Crystal record: Co3Cu3Sb2 (P4mm)

This crystal was derived from Co3Au3Sb2 (P4mm; itself made from Ni3Fe by substitution) by replacing Au by Cu.

How was it computed?
The DFT code relaxed the cell in PBEsol, with the DFT code's soft PAW datasets, plane waves to 420 eV, Gaussian smearing of 0.1 eV. A copy was also relaxed with the machine-learned potential PET-OMat-S.

Computing times, on virtual CPUs of a shared Intel Xeon (Granite Rapids) server
Method | k-points | One run
PBEsol | 9×9×4 | 2 min on 4 CPUs
PET-OMat-S | n/a | under 1 s on 1 CPU
One run is the wall time to compute the 8-atom cell from scratch, at fixed geometry with those k-points, plus any analysis of its bands, orbitals and charges, which differs between methods.

The density of states is a broadened average over interpolated bands, and can be 20% or more from the value at the Fermi level itself. The spins were started parallel, and another order may lie lower.

Where are the atoms?
data_Co3Cu3Sb2
_symmetry_space_group_name_H-M 'P4mm'
_symmetry_Int_Tables_number 99
_cell_length_a 3.74
_cell_length_b 3.74
_cell_length_c 7.487
_cell_angle_alpha 90
_cell_angle_beta 90
_cell_angle_gamma 90
loop_
_atom_site_label
_atom_site_fract_x
_atom_site_fract_y
_atom_site_fract_z
Co1 0.5 0.5 0.0073
Co2 0 0.5 0.2485
Sb1 0 0 0.0137
Sb2 0 0 0.4806
Cu1 0.5 0.5 0.4999
Cu2 0 0.5 0.7508

What does the calculation predict?
Property | Method and value
Formation energy (eV/atom) | PBEsol gives 0.099, PET-OMat-S gives 0.119
Spin moment per atom (μB) | PBEsol gives 0.31
Volume per atom (Å³) | PBEsol gives 13.09, PET-OMat-S gives 13.64
Bulk modulus (GPa) | PET-OMat-S gives 124
Density of states at E_F (states/eV per atom) | PBEsol gives 0.87

It has no band gap in PBEsol, and the states at the Fermi level are mainly Co d.

What is known of its stability?
At 0 K, PET-OMat-S finds no imaginary vibration in a supercell of 32 atoms. In PBEsol it is unstable against its elements.